Relaxed structures: Sc2AlN3

In Sc2AlN3, every Al atom was replaced by Ga or In. Each began in the structure of Sc2AlN3, and the atoms and the lattice relaxed within its symmetry.

Sc2AlN3 (P2/m), relaxed in PBEsol (VASP):
{"group": "P2/m", "cell": {"a": 5.349, "b": 3.078, "c": 7.538, "beta": 90.32}, "sites": [["Al", "2m", 0.3349, 0, 0.3318], ["N", "1c", 0, 0, 0.5], ["N", "1h", 0.5, 0.5, 0.5], ["N", "2m", 0.3397, 0, 0.8292], ["N", "2n", 0.1766, 0.5, 0.1771], ["Sc", "1a", 0, 0, 0], ["Sc", "1e", 0.5, 0.5, 0], ["Sc", "2n", 0.1701, 0.5, 0.6612]]}

Sc2AlN3 (P2/m), relaxed in optPBE-vdW (VASP):
{"group": "P2/m", "cell": {"a": 5.406, "b": 3.11, "c": 7.617, "beta": 90.31}, "sites": [["Al", "2m", 0.3353, 0, 0.3311], ["N", "1c", 0, 0, 0.5], ["N", "1h", 0.5, 0.5, 0.5], ["N", "2m", 0.3402, 0, 0.829], ["N", "2n", 0.1771, 0.5, 0.1775], ["Sc", "1a", 0, 0, 0], ["Sc", "1e", 0.5, 0.5, 0], ["Sc", "2n", 0.1704, 0.5, 0.6607]]}

Sc2AlN3 (P2/m), relaxed in LDA (GPAW):
{"group": "P2/m", "cell": {"a": 5.292, "b": 3.047, "c": 7.459, "beta": 90.31}, "sites": [["Al", "2m", 0.3345, 0, 0.332], ["N", "1c", 0, 0, 0.5], ["N", "1h", 0.5, 0.5, 0.5], ["N", "2m", 0.3393, 0, 0.8294], ["N", "2n", 0.176, 0.5, 0.1767], ["Sc", "1a", 0, 0, 0], ["Sc", "1e", 0.5, 0.5, 0], ["Sc", "2n", 0.1701, 0.5, 0.6615]]}

Sc2AlN3 (P2/m), relaxed in r2SCAN (VASP):
{"group": "P2/m", "cell": {"a": 5.376, "b": 3.094, "c": 7.577, "beta": 90.24}, "sites": [["Al", "2m", 0.3358, 0, 0.3312], ["N", "1c", 0, 0, 0.5], ["N", "1h", 0.5, 0.5, 0.5], ["N", "2m", 0.3411, 0, 0.8285], ["N", "2n", 0.1774, 0.5, 0.1779], ["Sc", "1a", 0, 0, 0], ["Sc", "1e", 0.5, 0.5, 0], ["Sc", "2n", 0.1703, 0.5, 0.6605]]}

Sc2GaN3 (P2/m), relaxed in PBEsol (VASP):
{"group": "P2/m", "cell": {"a": 5.42, "b": 3.114, "c": 7.608, "beta": 90.7}, "sites": [["Ga", "2m", 0.3322, 0, 0.3281], ["N", "1c", 0, 0, 0.5], ["N", "1h", 0.5, 0.5, 0.5], ["N", "2m", 0.3318, 0, 0.8334], ["N", "2n", 0.1722, 0.5, 0.1716], ["Sc", "1a", 0, 0, 0], ["Sc", "1e", 0.5, 0.5, 0], ["Sc", "2n", 0.1723, 0.5, 0.6604]]}

Sc2GaN3 (P2/m), relaxed in optPBE-vdW (VASP):
{"group": "P2/m", "cell": {"a": 5.485, "b": 3.153, "c": 7.703, "beta": 90.66}, "sites": [["Ga", "2m", 0.3322, 0, 0.3277], ["N", "1c", 0, 0, 0.5], ["N", "1h", 0.5, 0.5, 0.5], ["N", "2m", 0.3316, 0, 0.8336], ["N", "2n", 0.1716, 0.5, 0.1709], ["Sc", "1a", 0, 0, 0], ["Sc", "1e", 0.5, 0.5, 0], ["Sc", "2n", 0.1724, 0.5, 0.6602]]}

Sc2GaN3 (P2/m), relaxed in LDA (GPAW):
{"group": "P2/m", "cell": {"a": 5.359, "b": 3.085, "c": 7.531, "beta": 90.59}, "sites": [["Ga", "2m", 0.3328, 0, 0.3287], ["N", "1c", 0, 0, 0.5], ["N", "1h", 0.5, 0.5, 0.5], ["N", "2m", 0.3318, 0, 0.8334], ["N", "2n", 0.1708, 0.5, 0.1704], ["Sc", "1a", 0, 0, 0], ["Sc", "1e", 0.5, 0.5, 0], ["Sc", "2n", 0.1716, 0.5, 0.661]]}

Sc2GaN3 (P2/m), relaxed in r2SCAN (VASP):
{"group": "P2/m", "cell": {"a": 5.446, "b": 3.132, "c": 7.652, "beta": 90.54}, "sites": [["Ga", "2m", 0.3331, 0, 0.3283], ["N", "1c", 0, 0, 0.5], ["N", "1h", 0.5, 0.5, 0.5], ["N", "2m", 0.3333, 0, 0.8327], ["N", "2n", 0.1727, 0.5, 0.1723], ["Sc", "1a", 0, 0, 0], ["Sc", "1e", 0.5, 0.5, 0], ["Sc", "2n", 0.1721, 0.5, 0.66]]}

Sc2InN3 (P2/m), relaxed in PBEsol (VASP):
{"group": "P2/m", "cell": {"a": 5.565, "b": 3.209, "c": 7.847, "beta": 90.54}, "sites": [["In", "2m", 0.3328, 0, 0.3286], ["N", "1c", 0, 0, 0.5], ["N", "1h", 0.5, 0.5, 0.5], ["N", "2m", 0.3236, 0, 0.8379], ["N", "2n", 0.1609, 0.5, 0.159], ["Sc", "1a", 0, 0, 0], ["Sc", "1e", 0.5, 0.5, 0], ["Sc", "2n", 0.1663, 0.5, 0.6665]]}

Sc2InN3 (P2/m), relaxed in optPBE-vdW (VASP):
{"group": "P2/m", "cell": {"a": 5.634, "b": 3.248, "c": 7.946, "beta": 90.51}, "sites": [["In", "2m", 0.3328, 0, 0.3287], ["N", "1c", 0, 0, 0.5], ["N", "1h", 0.5, 0.5, 0.5], ["N", "2m", 0.3235, 0, 0.838], ["N", "2n", 0.1606, 0.5, 0.1587], ["Sc", "1a", 0, 0, 0], ["Sc", "1e", 0.5, 0.5, 0], ["Sc", "2n", 0.1662, 0.5, 0.6666]]}

Sc2InN3 (P2/m), relaxed in LDA (GPAW):
{"group": "P2/m", "cell": {"a": 5.501, "b": 3.174, "c": 7.757, "beta": 90.54}, "sites": [["In", "2m", 0.3327, 0, 0.3284], ["N", "1c", 0, 0, 0.5], ["N", "1h", 0.5, 0.5, 0.5], ["N", "2m", 0.3234, 0, 0.8379], ["N", "2n", 0.1609, 0.5, 0.1589], ["Sc", "1a", 0, 0, 0], ["Sc", "1e", 0.5, 0.5, 0], ["Sc", "2n", 0.1664, 0.5, 0.6664]]}

Sc2InN3 (P2/m), relaxed in r2SCAN (VASP):
{"group": "P2/m", "cell": {"a": 5.598, "b": 3.229, "c": 7.896, "beta": 90.44}, "sites": [["In", "2m", 0.3328, 0, 0.3294], ["N", "1c", 0, 0, 0.5], ["N", "1h", 0.5, 0.5, 0.5], ["N", "2m", 0.3249, 0, 0.8373], ["N", "2n", 0.1616, 0.5, 0.16], ["Sc", "1a", 0, 0, 0], ["Sc", "1e", 0.5, 0.5, 0], ["Sc", "2n", 0.1665, 0.5, 0.6664]]}

Sc2GaN3 (P2/m), held on the lattice of Sc2AlN3, relaxed in PBEsol (VASP):
{"group": "P2/m", "cell": {"a": 5.349, "b": 3.078, "c": 7.538, "beta": 90.32}, "sites": [["Ga", "2m", 0.3327, 0, 0.3289], ["N", "1c", 0, 0, 0.5], ["N", "1h", 0.5, 0.5, 0.5], ["N", "2m", 0.3328, 0, 0.8329], ["N", "2n", 0.1717, 0.5, 0.1718], ["Sc", "1a", 0, 0, 0], ["Sc", "1e", 0.5, 0.5, 0], ["Sc", "2n", 0.1715, 0.5, 0.6609]]}

Sc2GaN3 (P2/m), held on the lattice of Sc2AlN3, relaxed in optPBE-vdW (VASP):
{"group": "P2/m", "cell": {"a": 5.406, "b": 3.11, "c": 7.617, "beta": 90.31}, "sites": [["Ga", "2m", 0.3327, 0, 0.3287], ["N", "1c", 0, 0, 0.5], ["N", "1h", 0.5, 0.5, 0.5], ["N", "2m", 0.3326, 0, 0.8331], ["N", "2n", 0.1713, 0.5, 0.1713], ["Sc", "1a", 0, 0, 0], ["Sc", "1e", 0.5, 0.5, 0], ["Sc", "2n", 0.1715, 0.5, 0.6608]]}

Sc2GaN3 (P2/m), held on the lattice of Sc2AlN3, relaxed in LDA (GPAW):
{"group": "P2/m", "cell": {"a": 5.292, "b": 3.047, "c": 7.459, "beta": 90.31}, "sites": [["Ga", "2m", 0.3329, 0, 0.3296], ["N", "1c", 0, 0, 0.5], ["N", "1h", 0.5, 0.5, 0.5], ["N", "2m", 0.3323, 0, 0.8331], ["N", "2n", 0.1704, 0.5, 0.1705], ["Sc", "1a", 0, 0, 0], ["Sc", "1e", 0.5, 0.5, 0], ["Sc", "2n", 0.1709, 0.5, 0.6615]]}

Sc2GaN3 (P2/m), held on the lattice of Sc2AlN3, relaxed in r2SCAN (VASP):
{"group": "P2/m", "cell": {"a": 5.376, "b": 3.094, "c": 7.577, "beta": 90.24}, "sites": [["Ga", "2m", 0.3331, 0, 0.3291], ["N", "1c", 0, 0, 0.5], ["N", "1h", 0.5, 0.5, 0.5], ["N", "2m", 0.3341, 0, 0.8323], ["N", "2n", 0.1722, 0.5, 0.1725], ["Sc", "1a", 0, 0, 0], ["Sc", "1e", 0.5, 0.5, 0], ["Sc", "2n", 0.1715, 0.5, 0.6605]]}
